Relaxed structures: InAlP2

Hydrostatic pressure was applied to InAlP2. The atoms and the lattice relaxed at each pressure.

InAlP2 (R3m), relaxed in r2SCAN+rVV10 (VASP):
{"group": "R3m", "cell": {"a": 4.007, "c": 19.679}, "sites": [["Al", "3a", 0, 0, 0.0002], ["In", "3a", 0, 0, 0.4993], ["P", "3a", 0, 0, 0.3696], ["P", "3a", 0, 0, 0.8809]]}

InAlP2 (R3m), relaxed in LDA (SIESTA):
{"group": "R3m", "cell": {"a": 3.991, "c": 19.57}, "sites": [["Al", "3a", 0, 0, 0.0005], ["In", "3a", 0, 0, 0.4992], ["P", "3a", 0, 0, 0.3696], ["P", "3a", 0, 0, 0.8807]]}

InAlP2 (R3m), at 1 GPa, relaxed in r2SCAN (VASP):
{"group": "R3m", "cell": {"a": 4.001, "c": 19.648}, "sites": [["Al", "3a", 0, 0, 0.0002], ["In", "3a", 0, 0, 0.4992], ["P", "3a", 0, 0, 0.3696], ["P", "3a", 0, 0, 0.8809]]}

InAlP2 (R3m), at 1 GPa, relaxed in r2SCAN+rVV10 (VASP):
{"group": "R3m", "cell": {"a": 3.991, "c": 19.603}, "sites": [["Al", "3a", 0, 0, 0.0003], ["In", "3a", 0, 0, 0.4992], ["P", "3a", 0, 0, 0.3696], ["P", "3a", 0, 0, 0.8809]]}

InAlP2 (R3m), at 1 GPa, relaxed in LDA (SIESTA):
{"group": "R3m", "cell": {"a": 3.975, "c": 19.491}, "sites": [["Al", "3a", 0, 0, 0.0006], ["In", "3a", 0, 0, 0.4991], ["P", "3a", 0, 0, 0.3696], ["P", "3a", 0, 0, 0.8807]]}

InAlP2 (R3m), at 2 GPa, relaxed in r2SCAN (VASP):
{"group": "R3m", "cell": {"a": 3.985, "c": 19.573}, "sites": [["Al", "3a", 0, 0, 0.9997], ["In", "3a", 0, 0, 0.5008], ["P", "3a", 0, 0, 0.1191], ["P", "3a", 0, 0, 0.6304]]}

InAlP2 (R3m), at 2 GPa, relaxed in r2SCAN+rVV10 (VASP):
{"group": "R3m", "cell": {"a": 3.976, "c": 19.53}, "sites": [["Al", "3a", 0, 0, 0.9996], ["In", "3a", 0, 0, 0.5009], ["P", "3a", 0, 0, 0.119], ["P", "3a", 0, 0, 0.6304]]}

InAlP2 (R3m), at 2 GPa, relaxed in LDA (SIESTA):
{"group": "R3m", "cell": {"a": 3.959, "c": 19.416}, "sites": [["Al", "3a", 0, 0, 0.0007], ["In", "3a", 0, 0, 0.499], ["P", "3a", 0, 0, 0.3695], ["P", "3a", 0, 0, 0.8808]]}

InAlP2 (R3m), at 3 GPa, relaxed in r2SCAN+rVV10 (VASP):
{"group": "R3m", "cell": {"a": 3.961, "c": 19.46}, "sites": [["Al", "3a", 0, 0, 0.9995], ["In", "3a", 0, 0, 0.501], ["P", "3a", 0, 0, 0.119], ["P", "3a", 0, 0, 0.6305]]}

InAlP2 (R3m), at 3 GPa, relaxed in LDA (SIESTA):
{"group": "R3m", "cell": {"a": 3.944, "c": 19.344}, "sites": [["Al", "3a", 0, 0, 0.0008], ["In", "3a", 0, 0, 0.499], ["P", "3a", 0, 0, 0.3694], ["P", "3a", 0, 0, 0.8809]]}

InAlP2 (R3m), at 4 GPa, relaxed in r2SCAN (VASP):
{"group": "R3m", "cell": {"a": 3.955, "c": 19.434}, "sites": [["Al", "3a", 0, 0, 0.0005], ["In", "3a", 0, 0, 0.499], ["P", "3a", 0, 0, 0.3695], ["P", "3a", 0, 0, 0.881]]}

InAlP2 (R3m), at 4 GPa, relaxed in PBEsol (Quantum ESPRESSO):
{"group": "R3m", "cell": {"a": 3.943, "c": 19.344}, "sites": [["Al", "3a", 0, 0, 0.9993], ["In", "3a", 0, 0, 0.501], ["P", "3a", 0, 0, 0.1192], ["P", "3a", 0, 0, 0.6305]]}

InAlP2 (R3m), at 4 GPa, relaxed in r2SCAN+rVV10 (VASP):
{"group": "R3m", "cell": {"a": 3.947, "c": 19.395}, "sites": [["Al", "3a", 0, 0, 0.9995], ["In", "3a", 0, 0, 0.5011], ["P", "3a", 0, 0, 0.1189], ["P", "3a", 0, 0, 0.6305]]}

InAlP2 (R3m), at 4 GPa, relaxed in LDA (SIESTA):
{"group": "R3m", "cell": {"a": 3.93, "c": 19.276}, "sites": [["Al", "3a", 0, 0, 0.0008], ["In", "3a", 0, 0, 0.4989], ["P", "3a", 0, 0, 0.3694], ["P", "3a", 0, 0, 0.8809]]}
